Computed properties of NbWTiN3 (P-6)

NbWTiN3 was derived from NbWMoN3 (P-6; itself made from NbN by substitution) by replacing Mo by Ti.

We optimised the atoms and lattice with plane-wave r2SCAN in our DFT code, keeping the symmetry. For comparison we relaxed it with PBEsol (our DFT code) and the machine-learned potential PET-OMat-S.

Computing times, on virtual CPUs of a shared Intel Xeon (Granite Rapids) server
Method | k-points | One run
r2SCAN (our DFT code) | 8×8×12 | 68 s on 1 CPU
r2SCAN (VASP) | 8×8×12 | not given
PBEsol (our DFT code) | 8×8×12 | 35 s on 1 CPU
r2SCAN+SOC (our DFT code) | 8×8×12 | 2.5 min on 2 CPUs
HSE06 (our DFT code) | 5×5×7 | 2.7 min on 1 CPU
PET-OMat-S | n/a | under 1 s on 1 CPU
One run is the wall time to compute the 6-atom cell from scratch, at fixed geometry with those k-points, plus any analysis of its bands, orbitals and charges, which differs between methods.

The density of states is a broadened average over interpolated bands, and can be 20% or more from the value at the Fermi level itself.

The crystal is hexagonal (P-6). Its primitive cell in JSON:
{"lattice_angstrom": [[4.9996, 0.0, 0.0], [-2.4998, 4.3297, 0.0], [0.0, 0.0, 2.8159]], "species": ["N", "N", "N", "Nb", "Ti", "W"], "fractional": [[0.6601, 0.6581, 0.0], [0.998, 0.3399, 0.0], [0.3419, 0.002, 0.0], [0.0, 0.0, 0.5], [0.3333, 0.6667, 0.5], [0.6667, 0.3333, 0.5]]}

At 0 K, PBEsol finds no imaginary vibration in a supercell of 72 atoms.

Property | Method and value
Formation energy (eV/atom) | r2SCAN gives −1.237, PBEsol gives −1.261, PET-OMat-S gives −1.096
Volume per atom (Å³) | r2SCAN gives 10.16, PBEsol gives 9.99, PET-OMat-S gives 10.36
Bulk modulus (GPa) | PBEsol gives 349, PET-OMat-S gives 324
Density of states at E_F (states/eV per atom) | r2SCAN gives 0.05, PBEsol gives 0.06
Shear modulus (GPa) | PBEsol gives 255, PET-OMat-S gives 219
Debye temperature from elasticity (K) | PBEsol gives 766, PET-OMat-S gives 715
Highest phonon at Γ (cm⁻¹) | PBEsol gives 597, PET-OMat-S gives 612

It has no band gap in r2SCAN, and the states at the Fermi level are mainly Ti d and Nb d.